Relaxed structures: La3Co2Sn7

In La3Co2Sn7, every Co atom was replaced by Fe or Ni. Each began in the structure of La3Co2Sn7, and the atoms and the lattice relaxed within its symmetry.

La3Co2Sn7 (Cmmm), relaxed in PBEsol (VASP):
{"group": "Cmmm", "cell": {"a": 4.565, "b": 27.392, "c": 4.571}, "sites": [["Co", "4i", 0, 0.1275, 0], ["La", "2a", 0, 0, 0], ["La", "4j", 0, 0.3157, 0.5], ["Sn", "2c", 0, 0.5, 0.5], ["Sn", "4i", 0, 0.2174, 0], ["Sn", "4i", 0, 0.4098, 0], ["Sn", "4j", 0, 0.0904, 0.5]]}

La3Ni2Sn7 (Cmmm), relaxed in PBEsol (VASP):
{"group": "Cmmm", "cell": {"a": 4.586, "b": 27.404, "c": 4.574}, "sites": [["La", "2a", 0, 0, 0], ["La", "4j", 0, 0.3158, 0.5], ["Ni", "4i", 0, 0.1281, 0], ["Sn", "2c", 0, 0.5, 0.5], ["Sn", "4i", 0, 0.2186, 0], ["Sn", "4i", 0, 0.4103, 0], ["Sn", "4j", 0, 0.0896, 0.5]]}
